Tetragonal SrMg2La from first principles

SrMg2La was built from SrMg2Y (P4/mmm) by replacing Y by La.

How was it computed?
Structure relaxed by PBEsol in a DFT program. Relaxed separately: the machine-learned potential MACE-MPA-0.

Computing times, on virtual CPUs of a shared AMD EPYC server
Method | k-points | One run
PBEsol | 9×9×5 | 22 s on 1 CPU
r2SCAN | 9×9×5 | 29 s on 1 CPU
HSE06 | 7×7×4 | 35 s on 2 CPUs
HSEsol | 7×7×4 | 36 s on 2 CPUs
MACE-MPA-0 | n/a | under 1 s on 1 CPU
One run is the wall time to compute the 4-atom cell from scratch, at fixed geometry with those k-points, plus any analysis of its bands, orbitals and charges, which differs between methods.

The plasma energy is the unscreened one, from the bands' slopes on the Fermi surface, which was sampled on a fine grid of its own, and not on the k-mesh. It is not the plasmon's energy, which is shifted by transitions between bands. Among metals that have been measured, Drude fits to optical data mostly come within 10% of such values for simple and noble metals. They are up to about 40% lower for transition metals and their compounds, and lower still for strongly correlated ones. The mean over directions is a root mean square. The resistivity is only the part that phonons cause in a perfect, ordered crystal, by the Boltzmann equation with harmonic phonons and no thermal expansion. In tests, half of 74 compounds measured 1.1 to 2 times r2SCAN's value, or 1.2 to 2.1 times PBEsol's, in part from their defects. A quarter measured more, carbides often several times as much, and a few about a third less than was computed. The mean over directions is the inverse of the mean conductivity, and is near a polycrystal's value.

Where are the atoms?
data_SrMg2La
_symmetry_space_group_name_H-M 'P4/mmm'
_symmetry_Int_Tables_number 123
_cell_length_a 4.043
_cell_length_b 4.043
_cell_length_c 7.931
_cell_angle_alpha 90
_cell_angle_beta 90
_cell_angle_gamma 90
loop_
_atom_site_label
_atom_site_fract_x
_atom_site_fract_y
_atom_site_fract_z
Mg1 0.5 0.5 0.2712
Sr1 0 0 0
La1 0 0 0.5

What does the calculation predict?
Property | PBEsol | MACE-MPA-0
Formation energy (eV/atom) | −0.062 | −0.077
Volume per atom (Å³) | 32.40 | 33.59
Resistivity from phonons at 300 K (mean over directions), in μΩ cm | 53.6 | n/a
Drude plasma energy (mean over directions), in eV | 2.98 | n/a

It has no band gap in PBEsol. It has none in HSE06 or HSEsol either.

What is known of its stability?
At 0 K, PBEsol finds no imaginary vibration in a supercell of 72 atoms, though r2SCAN in a DFT program finds an imaginary vibration in a supercell of 288 atoms, which may only come from too few k-points.